Relaxed structures from a DFT study of Al on Nb's site in LiNbO3 (R3c)

They can include metastable forms and reference structures, such as a clean host or a free molecule. Learned potentials proposed many of the starting structures, and made any amorphous part.

A periodic cell (AlLi16Nb15O48, charge -2), relaxed in r2SCAN:
80
Lattice="-5.1376 -8.8986 0 -10.2753 0 0 -5.1376 -2.9662 -9.2559" pbc="T T T"
Li -5.141 -2.964 -9.122
Nb -18.013 -10.389 -8.531
Nb -12.82 -10.399 -8.534
Nb -15.403 -5.9 -8.531
Nb -10.273 -5.93 -8.53
O -14.52 -10.567 -7.674
O -17.299 -8.838 -7.674
O -12.163 -8.821 -7.691
O -14.421 -7.295 -7.67
O -9.313 -7.313 -7.653
O -11.956 -6.08 -7.658
O -6.829 -6.126 -7.699
O -9.561 -4.407 -7.655
O -11.834 -2.849 -7.69
O -9.347 -10.643 -7.583
O -14.823 -4.377 -7.585
O -6.655 -2.768 -7.587
Li -15.413 -8.902 -6.964
Li -10.288 -9.014 -6.893
Li -12.929 -4.391 -6.894
Li -7.592 -4.413 -6.904
Al -5.137 -2.967 -6.303
Nb -12.844 -7.417 -6.239
Nb -7.706 -7.414 -6.239
Nb -10.28 -2.965 -6.238
O -16.115 -10.32 -5.363
O -10.863 -10.344 -5.355
O -13.833 -8.797 -5.364
O -16.296 -7.58 -5.356
O -11.173 -7.597 -5.369
O -8.385 -5.873 -5.378
O -11.27 -4.329 -5.376
O -6.161 -4.235 -5.358
O -13.803 -3.216 -5.357
O -8.654 -8.775 -5.338
O -13.549 -5.915 -5.342
O -8.629 -3.105 -5.331
Li -5.159 -5.854 -4.68
Li -7.631 -1.502 -4.685
Li -2.627 -1.538 -4.678
Li -10.273 -5.933 -4.563
Nb -10.317 -9.015 -4
Nb -12.924 -4.353 -4.005
Nb -7.583 -4.421 -4.004
Nb -15.413 -8.896 -3.921
O -9.631 -7.395 -3.08
O -11.864 -5.754 -3.074
O -9.328 -4.651 -3.083
O -12.155 -2.877 -3.051
O -11.984 -9.086 -3.048
O -6.809 -9.057 -3.029
O -14.711 -7.379 -3.024
O -6.69 -5.831 -3.048
O -4.255 -4.638 -3.009
O -7.02 -2.897 -3.001
O -9.31 -1.369 -3.023
O -4.141 -1.371 -3.003
Li -12.797 -7.363 -2.316
Li -7.775 -7.398 -2.32
Li -10.254 -3.038 -2.322
Li -5.136 -2.969 -2.3
Nb -10.279 -5.934 -1.704
Nb -5.154 -5.938 -1.609
Nb -7.708 -1.467 -1.608
Nb -2.558 -1.489 -1.607
O -11.301 -7.271 -0.756
O -8.607 -6.155 -0.752
O -10.917 -4.377 -0.756
O -8.382 -8.864 -0.697
O -13.551 -8.844 -0.705
O -6.119 -7.314 -0.714
O -13.764 -6.111 -0.695
O -5.834 -4.396 -0.719
O -3.554 -2.854 -0.72
O -8.688 -2.825 -0.699
O -11.165 -1.642 -0.705
O -6.034 -1.649 -0.712
Li -10.291 -8.842 -0.009
Li -12.788 -4.465 -0.013
Li -7.746 -4.487 -0.013

A periodic cell (AlLi16Nb15O48), relaxed in r2SCAN:
80
Lattice="-5.1376 -8.8986 0 -10.2753 0 0 -5.1376 -2.9662 -9.2559" pbc="T T T"
Li -17.948 -7.444 -9.242
Li -12.816 -7.401 -9.233
Nb -18.038 -10.38 -8.573
Nb -10.248 -5.94 -8.552
Nb -12.821 -10.4 -8.508
Nb -15.4 -5.923 -8.538
O -9.417 -10.672 -7.737
O -14.532 -10.546 -7.664
O -17.329 -8.844 -7.673
O -14.408 -7.304 -7.66
O -9.295 -7.321 -7.665
O -11.936 -6.148 -7.668
O -6.81 -6.119 -7.689
O -11.861 -2.846 -7.728
O -12.129 -8.872 -7.612
O -14.727 -4.417 -7.585
O -9.619 -4.405 -7.636
O -6.711 -2.838 -7.592
Li -12.802 -4.496 -7.067
Li -10.198 -8.986 -6.975
Li -15.434 -8.888 -6.951
Li -7.722 -4.458 -6.916
Al -5.247 -3.147 -6.534
Nb -10.33 -2.911 -6.268
Nb -12.845 -7.419 -6.228
Nb -7.695 -7.412 -6.249
O -16.129 -10.274 -5.374
O -16.296 -7.566 -5.352
O -8.442 -5.886 -5.4
O -13.526 -5.837 -5.367
O -6.219 -4.322 -5.426
O -11.479 -4.208 -5.406
O -13.834 -8.781 -5.349
O -8.662 -8.749 -5.317
O -11.173 -7.695 -5.338
O -8.708 -3.14 -5.328
O -3.954 -2.681 -5.284
O -5.253 -1.818 -5.215
Li -5.153 -5.851 -4.696
Li -7.703 -10.344 -4.596
Li -10.244 -5.877 -4.607
Li -7.88 -1.523 -4.492
Nb -7.592 -4.466 -4.046
Nb -15.419 -8.864 -3.913
Nb -10.198 -8.9 -3.893
Nb -12.847 -4.497 -3.881
O -11.933 -9.168 -3.142
O -6.707 -5.84 -3.055
O -9.383 -4.707 -3.096
O -4.283 -4.619 -3.068
O -12.194 -2.906 -3.061
O -9.299 -1.361 -3.055
O -6.801 -9.073 -3.013
O -14.702 -7.358 -3.026
O -9.562 -7.391 -2.992
O -11.88 -5.819 -3.038
O -7.065 -2.924 -3.05
O -4.117 -1.319 -2.911
Li -10.244 -3.013 -2.383
Li -5.142 -2.954 -2.386
Li -12.801 -7.462 -2.273
Li -7.679 -7.414 -2.277
Nb -10.196 -5.884 -1.601
Nb -5.159 -5.923 -1.621
Nb -7.689 -1.511 -1.624
Nb -2.546 -1.488 -1.565
O -13.499 -8.83 -0.799
O -11.266 -7.253 -0.776
O -8.365 -8.85 -0.672
O -6.14 -7.286 -0.715
O -13.757 -6.094 -0.731
O -8.568 -6.095 -0.675
O -10.943 -4.365 -0.737
O -5.824 -4.382 -0.74
O -3.521 -2.862 -0.686
O -8.676 -2.845 -0.703
O -6.025 -1.667 -0.73
O -11.126 -1.642 -0.705
Li -15.368 -8.868 -0.059
Li -10.309 -8.851 -0.031

A periodic cell (AlLi16Nb15O48, atomic moments summing to 1.7 μB), relaxed in r2SCAN:
80
Lattice="-5.1376 -8.8986 0 -10.2753 0 0 -5.1376 -2.9662 -9.2559" pbc="T T T"
Li -15.431 -11.843 -9.252
Li -5.141 -2.963 -9.225
Nb -18.024 -10.383 -8.536
Nb -12.821 -10.412 -8.535
Nb -15.396 -5.896 -8.534
Nb -10.273 -5.93 -8.532
O -14.523 -10.567 -7.667
O -17.299 -8.836 -7.667
O -12.163 -8.841 -7.689
O -14.425 -7.295 -7.66
O -11.948 -6.112 -7.652
O -6.814 -6.11 -7.685
O -11.856 -2.843 -7.685
O -9.374 -10.613 -7.614
O -9.292 -7.294 -7.648
O -14.783 -4.369 -7.605
O -9.59 -4.398 -7.646
O -6.668 -2.805 -7.615
Li -10.261 -8.926 -6.952
Li -15.417 -8.905 -6.944
Li -12.868 -4.449 -6.95
Li -7.686 -4.413 -6.946
Al -5.133 -2.969 -6.466
Nb -12.869 -7.437 -6.246
Nb -7.681 -7.424 -6.247
Nb -10.284 -2.936 -6.245
O -16.124 -10.309 -5.362
O -13.84 -8.81 -5.36
O -11.173 -7.702 -5.383
O -16.287 -7.58 -5.354
O -8.313 -5.828 -5.384
O -11.353 -4.288 -5.391
O -6.071 -4.185 -5.362
O -13.879 -3.153 -5.361
O -10.859 -10.471 -5.349
O -8.675 -8.756 -5.335
O -13.52 -5.911 -5.333
O -8.637 -3.13 -5.328
Li -7.667 -1.512 -4.652
Li -2.611 -1.502 -4.659
Li -10.275 -5.926 -4.601
Li -5.131 -5.878 -4.643
Nb -15.412 -8.897 -3.909
Nb -10.263 -8.915 -3.927
Nb -12.857 -4.447 -3.923
Nb -7.7 -4.438 -3.925
O -11.954 -9.102 -3.058
O -9.601 -7.361 -3.059
O -11.846 -5.803 -3.058
O -6.702 -5.806 -3.052
O -9.382 -4.639 -3.065
O -6.815 -9.07 -3.031
O -14.72 -7.364 -3.028
O -4.249 -4.621 -3.031
O -12.17 -2.902 -3.05
O -7.018 -2.917 -3.018
O -9.299 -1.368 -3.024
O -4.154 -1.373 -3.017
Li -12.823 -7.405 -2.312
Li -7.726 -7.402 -2.314
Li -10.273 -2.991 -2.316
Li -5.136 -2.969 -2.275
Nb -10.278 -5.933 -1.598
Nb -5.147 -5.935 -1.604
Nb -7.705 -1.472 -1.605
Nb -2.563 -1.485 -1.602
O -8.389 -8.851 -0.708
O -13.535 -8.836 -0.72
O -11.282 -7.288 -0.74
O -6.127 -7.303 -0.721
O -13.75 -6.107 -0.706
O -8.6 -6.127 -0.737
O -10.943 -4.381 -0.736
O -5.821 -4.394 -0.723
O -8.692 -2.833 -0.704
O -3.559 -2.845 -0.72
O -11.168 -1.651 -0.709
O -6.037 -1.659 -0.713
Li -7.709 -4.471 -0.004
Li -12.82 -4.445 -0.002

A periodic cell (AlLi16Nb15O48, charge +2), relaxed in r2SCAN:
80
Lattice="-5.1376 -8.8986 0 -10.2753 0 0 -5.1376 -2.9662 -9.2559" pbc="T T T"
Li -12.828 -7.385 -9.196
Li -7.805 -7.409 -9.225
Li -10.229 -2.986 -9.248
Nb -17.751 -10.353 -8.762
Nb -15.459 -5.993 -8.561
Nb -12.821 -10.392 -8.484
Nb -10.302 -5.91 -8.548
O -11.766 -2.87 -7.812
O -14.447 -7.326 -7.66
O -9.292 -7.284 -7.681
O -11.97 -6.145 -7.654
O -14.73 -4.462 -7.691
O -14.514 -10.546 -7.645
O -17.374 -8.889 -7.622
O -12.122 -8.871 -7.601
O -6.843 -6.108 -7.641
O -9.616 -4.405 -7.646
O -6.67 -2.814 -7.545
O -9.346 -10.747 -7.121
Li -12.818 -4.459 -7.077
Li -15.451 -8.895 -6.897
Li -10.229 -8.819 -6.944
Li -7.801 -4.447 -6.924
Al -5.295 -3.4 -6.573
Nb -12.893 -7.421 -6.227
Nb -7.764 -7.388 -6.233
Nb -10.344 -2.91 -6.248
O -13.508 -2.227 -6.1
O -16.125 -10.284 -5.35
O -6.234 -4.36 -5.4
O -11.461 -4.243 -5.411
O -13.881 -8.777 -5.339
O -8.844 -8.704 -5.318
O -11.219 -7.674 -5.307
O -16.37 -7.581 -5.339
O -13.56 -5.885 -5.337
O -8.477 -5.875 -5.34
O -3.993 -3.152 -5.268
O -8.701 -3.144 -5.331
Li -10.347 -5.801 -4.74
Li -5.167 -5.917 -4.623
Li -7.72 -10.166 -4.496
Li -7.976 -1.492 -4.475
Nb -7.6 -4.429 -4.03
Nb -15.46 -8.841 -3.909
Nb -12.872 -4.491 -3.891
Nb -10.232 -8.714 -3.799
O -11.962 -9.104 -3.098
O -12.247 -2.877 -3.105
O -7.062 -2.864 -3.088
O -4.19 -1.313 -3.058
O -6.856 -9.059 -3.028
O -14.758 -7.327 -3.026
O -11.857 -5.803 -3.028
O -6.758 -5.796 -3.008
O -9.409 -4.587 -3.045
O -4.285 -4.64 -3.023
O -9.322 -1.31 -3.02
O -9.516 -7.296 -2.906
Li -12.868 -7.43 -2.441
Li -10.333 -2.869 -2.408
Li -5.157 -2.939 -2.367
Li -7.646 -7.416 -2.204
Nb -10.13 -5.717 -1.658
Nb -5.194 -5.908 -1.585
Nb -7.732 -1.501 -1.607
Nb -2.612 -1.487 -1.6
O -11.226 -7.254 -0.772
O -13.55 -8.837 -0.704
O -8.369 -8.843 -0.677
O -6.15 -7.307 -0.69
O -11.059 -4.394 -0.694
O -5.868 -4.384 -0.716
O -8.723 -2.859 -0.735
O -3.61 -2.851 -0.742
O -11.206 -1.706 -0.747
O -6.058 -1.661 -0.73
O -13.823 -6.14 -0.625
O -8.596 -6.061 -0.641
Li -10.303 -0.072 -0.225

A periodic cell (AlLi16Nb15O48, charge +4), relaxed in r2SCAN:
80
Lattice="-5.1376 -8.8986 0 -10.2753 0 0 -5.1376 -2.9662 -9.2559" pbc="T T T"
Li -12.819 -7.393 -9.19
Li -7.804 -7.37 -9.231
Nb -17.743 -10.283 -8.857
Nb -15.445 -6.002 -8.567
Nb -10.328 -5.918 -8.568
Nb -12.862 -10.395 -8.472
O -9.278 -7.233 -7.677
O -11.977 -6.192 -7.657
O -14.733 -4.444 -7.689
O -9.728 -4.346 -7.654
O -14.572 -10.571 -7.65
O -17.385 -8.881 -7.631
O -12.149 -8.895 -7.563
O -14.447 -7.322 -7.635
O -6.833 -6.099 -7.624
O -12.029 -2.845 -7.598
O -6.746 -2.853 -7.539
O -9.447 -10.689 -7.243
Li -12.843 -4.575 -7.042
Li -7.882 -4.463 -6.96
Li -15.462 -8.909 -6.898
Li -10.296 -8.686 -6.935
Al -5.388 -3.449 -6.619
O -13.624 -2.028 -6.283
Nb -12.91 -7.426 -6.212
Nb -7.725 -7.379 -6.25
Nb -10.333 -2.919 -6.201
O -3.886 -2.988 -5.46
O -8.857 -8.771 -5.37
O -11.426 -4.269 -5.359
O -16.155 -10.292 -5.327
O -13.884 -8.775 -5.32
O -11.201 -7.678 -5.31
O -16.359 -7.591 -5.338
O -8.444 -5.883 -5.332
O -13.539 -5.836 -5.343
O -6.176 -4.336 -5.341
O -8.686 -3.149 -5.313
Li -10.308 -5.846 -4.779
Li -5.132 -5.908 -4.606
Li -7.95 -1.482 -4.467
Li -7.655 -10.22 -4.408
Nb -7.582 -4.422 -4.007
Nb -15.461 -8.847 -3.897
Nb -10.224 -8.725 -3.805
Nb -12.806 -4.55 -3.83
O -11.945 -9.124 -3.111
O -4.26 -4.628 -3.05
O -12.232 -2.894 -3.09
O -7.056 -2.869 -3.059
O -4.178 -1.349 -3.103
O -6.852 -9.067 -3.012
O -14.767 -7.319 -3.022
O -11.845 -5.868 -2.959
O -6.75 -5.804 -2.988
O -9.392 -4.586 -3.039
O -9.309 -1.302 -3.006
O -9.504 -7.308 -2.909
Li -12.897 -7.491 -2.505
Li -5.139 -2.951 -2.369
Li -10.319 -2.861 -2.41
Li -7.644 -7.44 -2.199
Nb -10.088 -5.716 -1.669
Nb -5.216 -5.913 -1.597
Nb -7.726 -1.505 -1.596
Nb -2.596 -1.501 -1.593
O -13.524 -8.807 -0.723
O -8.345 -8.838 -0.688
O -11.146 -7.31 -0.721
O -11.038 -4.428 -0.667
O -5.858 -4.369 -0.727
O -8.717 -2.861 -0.718
O -3.62 -2.833 -0.729
O -11.196 -1.727 -0.744
O -6.057 -1.629 -0.711
O -6.123 -7.285 -0.645
O -13.787 -6.118 -0.648
O -8.573 -6.072 -0.633
Li -15.429 -8.968 -0.307
Li -5.013 -0.065 -0.016

A periodic cell (AlLi16Nb15O48, charge -1, atomic moments summing to 0.8 μB), relaxed in r2SCAN:
80
Lattice="-5.1376 -8.8986 0 -10.2753 0 0 -5.1376 -2.9662 -9.2559" pbc="T T T"
Li -5.14 -2.954 -9.167
Nb -18.022 -10.389 -8.529
Nb -12.819 -10.419 -8.538
Nb -15.406 -5.903 -8.525
Nb -10.274 -5.918 -8.532
O -14.516 -10.572 -7.675
O -17.311 -8.841 -7.667
O -12.158 -8.842 -7.697
O -14.425 -7.304 -7.662
O -9.298 -7.297 -7.657
O -6.821 -6.124 -7.676
O -9.56 -4.4 -7.656
O -11.838 -2.844 -7.693
O -9.363 -10.645 -7.565
O -11.945 -6.103 -7.644
O -14.783 -4.39 -7.605
O -6.642 -2.784 -7.6
Li -15.427 -8.917 -6.955
Li -10.256 -8.943 -6.973
Li -12.883 -4.401 -6.912
Li -7.622 -4.406 -6.897
Al -5.094 -3.053 -6.379
Nb -12.868 -7.445 -6.254
Nb -7.709 -7.413 -6.236
Nb -10.276 -2.956 -6.237
O -16.124 -10.316 -5.364
O -13.851 -8.807 -5.364
O -8.7 -8.79 -5.351
O -11.167 -7.724 -5.387
O -16.308 -7.583 -5.35
O -8.375 -5.873 -5.368
O -11.274 -4.328 -5.384
O -6.14 -4.209 -5.359
O -13.803 -3.231 -5.368
O -10.914 -10.491 -5.343
O -13.524 -5.943 -5.331
O -8.634 -3.113 -5.329
Li -5.149 -5.862 -4.66
Li -12.904 -1.542 -4.717
Li -7.692 -1.501 -4.659
Li -10.283 -5.913 -4.577
Nb -12.921 -4.352 -4.003
Nb -7.598 -4.411 -3.986
Nb -15.424 -8.894 -3.914
Nb -10.254 -8.881 -3.905
O -11.952 -9.086 -3.058
O -9.584 -7.361 -3.052
O -11.835 -5.756 -3.081
O -9.323 -4.642 -3.072
O -6.826 -9.059 -3.034
O -14.719 -7.375 -3.027
O -6.691 -5.814 -3.047
O -4.246 -4.644 -3.012
O -12.161 -2.875 -3.049
O -7.021 -2.884 -3.004
O -9.308 -1.356 -3.014
O -4.176 -1.377 -3.028
Li -12.805 -7.356 -2.333
Li -7.726 -7.381 -2.294
Li -10.255 -3.009 -2.34
Li -5.14 -2.978 -2.28
Nb -10.302 -5.878 -1.643
Nb -5.147 -5.927 -1.608
Nb -7.711 -1.471 -1.604
Nb -2.552 -1.492 -1.611
O -11.294 -7.262 -0.755
O -8.387 -8.857 -0.718
O -13.544 -8.839 -0.71
O -6.122 -7.306 -0.72
O -13.761 -6.113 -0.689
O -8.624 -6.136 -0.742
O -10.956 -4.352 -0.738
O -5.823 -4.387 -0.723
O -8.696 -2.829 -0.698
O -3.561 -2.843 -0.726
O -11.173 -1.64 -0.693
O -6.04 -1.648 -0.707
Li -10.293 -8.846 -0.005
Li -12.824 -4.451 0
Li -7.723 -4.486 -0.021

A periodic cell (AlLi16Nb15O48, charge +3, atomic moments summing to 0.9 μB), relaxed in r2SCAN:
80
Lattice="-5.1376 -8.8986 0 -10.2753 0 0 -5.1376 -2.9662 -9.2559" pbc="T T T"
Li -12.813 -7.38 -9.193
Li -7.802 -7.398 -9.224
Li -10.195 -3.021 -9.23
Nb -17.715 -10.329 -8.811
Nb -15.454 -6.001 -8.568
Nb -10.304 -5.912 -8.556
Nb -12.848 -10.387 -8.483
O -9.278 -7.261 -7.68
O -11.968 -6.18 -7.659
O -14.731 -4.448 -7.698
O -11.898 -2.858 -7.703
O -14.547 -10.558 -7.649
O -17.379 -8.887 -7.627
O -12.138 -8.89 -7.571
O -14.445 -7.32 -7.647
O -6.834 -6.104 -7.632
O -9.669 -4.379 -7.649
O -6.727 -2.847 -7.555
O -9.434 -10.712 -7.168
Li -12.817 -4.531 -7.095
Li -15.457 -8.898 -6.893
Li -10.285 -8.71 -6.927
Li -7.862 -4.467 -6.929
Al -5.387 -3.461 -6.622
Nb -12.903 -7.417 -6.217
Nb -7.747 -7.39 -6.235
Nb -10.352 -2.913 -6.229
O -13.647 -2.095 -6.176
O -6.208 -4.356 -5.367
O -11.446 -4.26 -5.382
O -3.946 -3.071 -5.395
O -16.151 -10.289 -5.334
O -13.886 -8.775 -5.332
O -8.841 -8.735 -5.334
O -11.214 -7.674 -5.307
O -16.361 -7.586 -5.338
O -8.457 -5.878 -5.339
O -13.552 -5.846 -5.344
O -8.7 -3.146 -5.324
Li -10.319 -5.825 -4.761
Li -5.153 -5.914 -4.611
Li -7.964 -1.489 -4.474
Li -7.67 -10.163 -4.43
Nb -7.593 -4.426 -4.013
Nb -15.454 -8.841 -3.904
Nb -12.821 -4.535 -3.851
Nb -10.222 -8.711 -3.796
O -11.948 -9.111 -3.1
O -12.241 -2.888 -3.102
O -7.055 -2.864 -3.076
O -4.182 -1.333 -3.09
O -6.846 -9.062 -3.015
O -14.758 -7.32 -3.028
O -11.845 -5.848 -2.984
O -6.749 -5.794 -2.996
O -9.403 -4.585 -3.045
O -4.267 -4.631 -3.044
O -9.311 -1.304 -3.014
O -9.498 -7.296 -2.909
Li -12.883 -7.466 -2.466
Li -10.328 -2.858 -2.41
Li -5.146 -2.947 -2.36
Li -7.631 -7.426 -2.204
Nb -10.097 -5.715 -1.665
Nb -5.191 -5.911 -1.586
Nb -7.726 -1.501 -1.601
Nb -2.61 -1.491 -1.597
O -11.205 -1.72 -0.751
O -13.533 -8.82 -0.715
O -8.364 -8.84 -0.685
O -11.159 -7.29 -0.748
O -6.133 -7.293 -0.666
O -11.045 -4.417 -0.682
O -5.855 -4.377 -0.725
O -8.72 -2.86 -0.73
O -3.613 -2.848 -0.737
O -6.057 -1.649 -0.717
O -13.795 -6.139 -0.639
O -8.574 -6.059 -0.634
Li -15.437 -8.969 -0.291

A periodic cell (AlLi16Nb15O48, charge +4), relaxed in r2SCAN:
80
Lattice="-5.1376 -8.8986 0 -10.2753 0 0 -5.1376 -2.9662 -9.2559" pbc="T T T"
Li -12.774 -7.348 -9.252
Li -7.882 -7.526 -9.215
Nb -17.637 -10.388 -8.78
Nb -15.576 -6.361 -8.841
Nb -12.861 -10.281 -8.63
Nb -10.249 -5.967 -8.556
Li -7.635 -4.51 -8.078
O -14.484 -10.567 -7.702
O -14.453 -7.318 -7.659
O -11.943 -6.173 -7.704
O -9.553 -4.425 -7.675
O -6.685 -2.828 -7.747
O -17.333 -8.932 -7.623
O -12.16 -8.838 -7.637
O -9.28 -7.34 -7.649
O -6.79 -6.163 -7.647
O -11.735 -2.878 -7.638
O -9.239 -10.796 -7.284
Li -12.509 -4.555 -6.952
Li -15.414 -8.918 -6.853
Li -10.304 -8.897 -6.829
O -13.924 -2.946 -6.617
Nb -12.854 -7.389 -6.253
Nb -7.742 -7.386 -6.216
Nb -10.187 -2.953 -6.247
Al -6.656 -2.84 -6.023
O -13.5 -5.7 -5.486
O -11.253 -4.268 -5.356
O -8.377 -2.987 -5.418
O -16.009 -10.351 -5.343
O -11.161 -10.29 -5.301
O -8.757 -8.784 -5.342
O -13.86 -8.71 -5.328
O -16.341 -7.612 -5.335
O -11.228 -7.587 -5.316
O -8.418 -5.906 -5.261
O -3.673 -2.821 -5.322
O -6.129 -4.297 -5.24
Li -15.374 -5.871 -4.843
Li -10.291 -5.947 -4.836
Li -7.588 -10.194 -4.579
Li -12.989 -10.196 -4.367
Nb -10.358 -9.081 -3.998
Nb -15.397 -8.822 -3.917
Nb -12.825 -4.562 -3.898
Nb -7.559 -4.541 -3.92
O -6.803 -9.126 -3.053
O -9.572 -7.426 -3.053
O -9.437 -4.599 -3.09
O -12.193 -2.914 -3.136
O -14.682 -7.319 -3.035
O -11.874 -5.893 -3.045
O -6.711 -5.891 -2.972
O -4.217 -4.633 -3.034
O -4.188 -1.408 -3.009
O -9.277 -1.285 -2.981
O -11.961 -9.102 -2.937
O -7.132 -2.981 -2.907
Li -10.272 -2.896 -2.699
Li -12.84 -7.458 -2.437
Li -7.639 -7.541 -2.34
Li -5.191 -3.009 -2.297
Nb -10.067 -5.999 -1.918
Nb -2.565 -1.53 -1.671
Nb -5.11 -5.956 -1.601
Nb -7.728 -1.496 -1.53
O -11.142 -7.38 -0.778
O -8.565 -6.068 -0.758
O -11.136 -4.639 -0.751
O -8.32 -8.883 -0.744
O -6.111 -7.306 -0.718
O -5.768 -4.407 -0.738
O -3.527 -2.852 -0.68
O -6.05 -1.699 -0.689
O -13.748 -6.236 -0.631
O -8.779 -2.827 -0.595
O -11.232 -1.738 -0.593
O -13.565 -8.916 -0.507
Li -0.109 -0.026 -0.061
Li -5.003 -0.128 -0.04

A periodic cell (AlLi16Nb15O48, charge +2), relaxed in r2SCAN:
80
Lattice="-5.1376 -8.8986 0 -10.2753 0 0 -5.1376 -2.9662 -9.2559" pbc="T T T"
Li -7.895 -7.504 -9.247
Li -12.794 -7.396 -9.202
Nb -15.595 -6.302 -8.838
Nb -17.687 -10.356 -8.719
Nb -10.241 -5.929 -8.554
Nb -12.777 -10.412 -8.499
O -14.477 -10.565 -7.661
O -17.274 -8.844 -7.675
O -12.156 -8.838 -7.651
O -14.443 -7.284 -7.692
O -9.261 -7.323 -7.688
O -11.934 -6.14 -7.694
O -6.776 -6.087 -7.652
O -11.761 -2.856 -7.716
O -9.203 -10.82 -7.579
O -9.563 -4.413 -7.648
O -6.628 -2.837 -7.556
Li -12.584 -4.494 -6.96
Li -7.672 -4.506 -6.961
Li -15.384 -8.89 -6.876
Li -10.283 -8.904 -6.858
O -14.223 -3.223 -6.909
Nb -12.848 -7.389 -6.249
Nb -7.733 -7.418 -6.22
Nb -10.242 -2.932 -6.238
Al -5.632 -2.874 -6.033
O -13.559 -5.767 -5.466
O -16.089 -10.312 -5.355
O -8.738 -8.785 -5.382
O -13.864 -8.729 -5.361
O -11.338 -4.273 -5.387
O -3.771 -2.961 -5.421
O -11.119 -10.236 -5.316
O -16.33 -7.592 -5.336
O -11.21 -7.547 -5.33
O -8.422 -5.887 -5.347
O -6.198 -4.349 -5.313
O -8.622 -3.127 -5.297
Li -10.281 -5.904 -4.773
Li -15.42 -5.893 -4.725
Li -12.948 -10.325 -4.559
Li -7.694 -10.337 -4.646
Nb -10.361 -9.026 -3.977
Nb -7.616 -4.473 -3.961
Nb -15.413 -8.86 -3.927
Nb -12.849 -4.538 -3.927
O -9.541 -7.394 -3.077
O -11.901 -5.86 -3.057
O -9.43 -4.627 -3.058
O -4.261 -4.643 -3.054
O -12.221 -2.915 -3.126
O -11.958 -9.068 -2.969
O -6.802 -9.12 -3.03
O -14.725 -7.343 -3.034
O -6.751 -5.855 -2.992
O -7.07 -2.944 -2.971
O -4.167 -1.373 -3.035
O -9.266 -1.332 -3.04
Li -10.295 -2.933 -2.768
Li -12.872 -7.462 -2.343
Li -7.632 -7.515 -2.301
Li -5.146 -2.989 -2.274
Nb -10.071 -6.04 -1.835
Nb -5.162 -5.936 -1.615
Nb -7.72 -1.503 -1.571
Nb -2.551 -1.511 -1.614
O -11.177 -7.362 -0.799
O -11.128 -4.587 -0.758
O -13.521 -8.858 -0.69
O -8.33 -8.871 -0.707
O -6.133 -7.311 -0.704
O -8.584 -6.114 -0.71
O -5.808 -4.405 -0.728
O -3.56 -2.873 -0.744
O -11.163 -1.698 -0.667
O -6.031 -1.685 -0.713
O -13.79 -6.202 -0.642
O -8.745 -2.79 -0.577
Li -15.408 -8.868 -0.143
Li -5.049 -0.07 -0.013

A periodic cell (AlLi16Nb15O48, charge +2), relaxed in r2SCAN:
80
Lattice="-5.1376 -8.8986 0 -10.2753 0 0 -5.1376 -2.9662 -9.2559" pbc="T T T"
Li -7.909 -7.517 -9.238
Li -12.816 -7.409 -9.188
Nb -15.607 -6.296 -8.831
Nb -17.735 -10.378 -8.712
Nb -12.795 -10.417 -8.496
Nb -10.257 -5.927 -8.548
O -14.501 -10.573 -7.655
O -17.318 -8.868 -7.662
O -14.461 -7.292 -7.682
O -9.282 -7.321 -7.676
O -11.947 -6.152 -7.689
O -11.771 -2.868 -7.721
O -12.175 -8.844 -7.648
O -6.79 -6.098 -7.639
O -9.577 -4.423 -7.632
O -9.239 -10.964 -7.531
O -6.667 -2.842 -7.541
Li -12.567 -4.507 -6.977
Li -15.408 -8.903 -6.89
Li -7.678 -4.512 -6.935
Li -10.348 -8.81 -6.819
O -14.196 -3.339 -6.845
Nb -12.884 -7.39 -6.249
Nb -7.75 -7.43 -6.217
Nb -10.269 -2.931 -6.235
Al -5.615 -2.847 -6.08
O -8.755 -8.787 -5.368
O -13.882 -8.742 -5.353
O -13.582 -5.78 -5.45
O -11.368 -4.277 -5.383
O -3.791 -3.002 -5.39
O -16.117 -10.316 -5.347
O -11.12 -10.237 -5.318
O -16.345 -7.598 -5.333
O -11.231 -7.555 -5.335
O -8.426 -5.882 -5.349
O -6.218 -4.297 -5.311
O -8.662 -3.126 -5.27
Li -10.298 -5.906 -4.78
Li -7.719 -10.34 -4.656
Li -5.164 -5.897 -4.709
Li -12.953 -10.336 -4.567
Nb -10.38 -9.034 -3.972
Nb -7.619 -4.466 -3.97
Nb -15.432 -8.865 -3.919
Nb -12.871 -4.541 -3.921
O -9.564 -7.407 -3.063
O -12.241 -2.926 -3.112
O -11.978 -9.074 -2.972
O -6.818 -9.127 -3.016
O -14.749 -7.349 -3.028
O -11.917 -5.865 -3.047
O -6.764 -5.856 -2.999
O -4.284 -4.659 -3.042
O -9.436 -4.639 -3.044
O -7.085 -2.94 -2.961
O -4.186 -1.387 -3.03
O -9.292 -1.334 -3.024
Li -10.315 -2.946 -2.811
Li -12.893 -7.465 -2.349
Li -7.655 -7.509 -2.297
Li -5.163 -2.999 -2.285
Nb -10.082 -6.033 -1.834
Nb -5.191 -5.936 -1.607
Nb -7.731 -1.516 -1.569
Nb -2.581 -1.515 -1.612
O -11.217 -7.348 -0.774
O -13.539 -8.859 -0.705
O -8.358 -8.881 -0.697
O -6.165 -7.322 -0.704
O -8.612 -6.117 -0.7
O -11.145 -4.585 -0.746
O -5.836 -4.406 -0.726
O -3.582 -2.886 -0.739
O -11.189 -1.702 -0.656
O -6.046 -1.68 -0.702
O -13.831 -6.208 -0.622
O -8.752 -2.785 -0.556
Li -15.426 -8.9 -0.262
Li -5.075 -0.053 0
